Relaxed structures: CoNiCu

Superlattices of CoNiCu and RhNiCu were built with (001) interfaces. Each has n planes of Co and then n of Rh, and n was varied. Indices refer to the conventional cell of the ordered crystal (Imm2). Each stands free: its atoms and lattice relaxed, so the two kinds of layer share one in-plane lattice. The two pure crystals are given unstrained, in the same structure.

CoRhNi2Cu2 (Pmm2), 1 + 1 superlattice, spin-polarized, relaxed in PBE (SIESTA):
{"group": "Pmm2", "cell": {"a": 2.581, "b": 3.571, "c": 7.729}, "sites": [["Co", "1a", 0, 0, 0.6687], ["Cu", "1a", 0, 0, 0.9899], ["Cu", "1d", 0.5, 0.5, 0.5055], ["Ni", "1a", 0, 0, 0.3423], ["Ni", "1d", 0.5, 0.5, 0.8241], ["Rh", "1d", 0.5, 0.5, 0.1695]]}

CoRhNi2Cu2 (Pmm2), 2 + 2 superlattice, spin-polarized, relaxed in PBEsol (VASP):
{"group": "Pmm2", "cell": {"a": 2.542, "b": 3.516, "c": 15.216}, "sites": [["Co", "1a", 0, 0, 0.8302], ["Co", "1d", 0.5, 0.5, 0.5881], ["Cu", "1a", 0, 0, 0.5072], ["Cu", "1a", 0, 0, 0.9906], ["Cu", "1d", 0.5, 0.5, 0.2494], ["Cu", "1d", 0.5, 0.5, 0.7483], ["Ni", "1a", 0, 0, 0.1664], ["Ni", "1a", 0, 0, 0.667], ["Ni", "1d", 0.5, 0.5, 0.4257], ["Ni", "1d", 0.5, 0.5, 0.9077], ["Rh", "1a", 0, 0, 0.339], ["Rh", "1d", 0.5, 0.5, 0.0806]]}

CoRhNi2Cu2 (Pmm2), 2 + 2 superlattice, spin-polarized, relaxed in PBE (SIESTA):
{"group": "Pmm2", "cell": {"a": 2.58, "b": 3.574, "c": 15.441}, "sites": [["Co", "1a", 0, 0, 0.8305], ["Co", "1d", 0.5, 0.5, 0.588], ["Cu", "1a", 0, 0, 0.5068], ["Cu", "1a", 0, 0, 0.991], ["Cu", "1d", 0.5, 0.5, 0.2495], ["Cu", "1d", 0.5, 0.5, 0.7483], ["Ni", "1a", 0, 0, 0.1662], ["Ni", "1a", 0, 0, 0.6668], ["Ni", "1d", 0.5, 0.5, 0.4252], ["Ni", "1d", 0.5, 0.5, 0.9079], ["Rh", "1a", 0, 0, 0.3389], ["Rh", "1d", 0.5, 0.5, 0.0809]]}

RhNiCu (Imm2), spin-polarized, relaxed in PBE (SIESTA):
{"group": "Imm2", "cell": {"a": 2.644, "b": 3.619, "c": 7.826}, "sites": [["Cu", "2a", 0, 0, 0.9976], ["Ni", "2a", 0, 0, 0.3335], ["Rh", "2a", 0, 0, 0.6689]]}
